Crystal record: TaMnFe2Co4As4 (Pm)

TaMnFe2Co4As4 was built from MnCoGe (Pnma) by making a 1 + 1 superlattice of Mn and Fe (010) planes, then replacing Ge by As, then replacing 50% of the Mn by Ta in an ordered pattern.

We optimised the atoms and lattice with plane-wave r2SCAN in VASP, keeping the symmetry. We then ran PBEsol+SOC (VASP) on the result. For comparison we relaxed it with PBEsol (VASP).

Computing times, on virtual CPUs of a shared Intel Xeon server
Method | k-points | One run
r2SCAN (VASP) | 8×5×4 | not given
r2SCAN (GPAW) | 8×5×4 | 26 min on 8 CPUs
PBEsol (VASP) | 8×5×4 | not given
PBEsol+SOC (VASP) | 8×5×4 | not given
rMS-RPBEl (VASP) | 8×5×4 | not given
r2SCAN+rVV10 (VASP) | 8×5×4 | not given
PBEsol+DMFT (w2dynamics) | 10×6×6 | not given
One run is the wall time to compute the 12-atom cell from scratch, at fixed geometry with those k-points, plus any analysis of its bands, orbitals and charges, which differs between methods. DMFT's k-points and times are for primitive cells, which can have fewer atoms, and one run covers its bands and all the iterations of its loop.

r2SCAN tends to overstate a metal's moments. The formation energy's elemental references include antiferromagnetic fcc Mn. The density of states is a broadened average over interpolated bands, and can be 20% or more from the value at the Fermi level itself. The spins were started parallel, and another order may lie lower.

Property | Method and value
Formation energy (eV/atom) | r2SCAN gives −0.220, PBEsol gives −0.286
Spin moment per atom (μB) | r2SCAN gives 0.99, PBEsol gives 0.69, PBEsol+SOC gives 0.77
Volume per atom (Å³) | r2SCAN gives 13.11, PBEsol gives 12.50
Density of states within 0.4 eV of E_F (states/eV per atom) | r2SCAN gives 0.51, PBEsol gives 0.78, PBEsol+SOC gives 0.81

It has no band gap in r2SCAN, and the states at the Fermi level are mainly Co d and Fe d. Dynamical mean-field theory (PBEsol+DMFT in w2dynamics; U = 7.3 eV and J = 0.88 eV on Co d; U = 6.6 eV and J = 0.82 eV on Fe d; U = 6 eV and J = 0.76 eV on Mn d; a static U of 2 eV on As p) describes the paramagnet at 600 K. Such results depend on U and J, and some true Mott insulators stay metals. The paramagnet is a bad metal, in which d electrons of Fe and Mn scatter too strongly to form quasiparticles, so it has no mass enhancement. It has unscreened d moments of up to 3.3 μB.

At 0 K, the machine-learned potential SevenNet-l3i5 finds no imaginary vibration in a supercell of 24 atoms.

The crystal is monoclinic (Pm). Its primitive cell in extended XYZ format, in Å:
12
Lattice="0 0 -3.6952 0.0214 -6.1675 0 -6.9027 0.0243 0" pbc="T T T"
Fe -2.249 -2.936 -2.771
Fe -1.204 -6.045 -2.771
Ta -4.607 -3.229 -0.924
Mn -5.689 -0.127 -0.924
Co -6.497 -2.159 -2.771
Co -0.395 -3.943 -0.924
Co -3.01 -0.865 -0.924
Co -3.872 -5.254 -2.771
As -4.293 -1.377 -2.771
As -2.516 -4.753 -0.924
As -0.868 -1.663 -0.924
As -6.089 -4.508 -2.771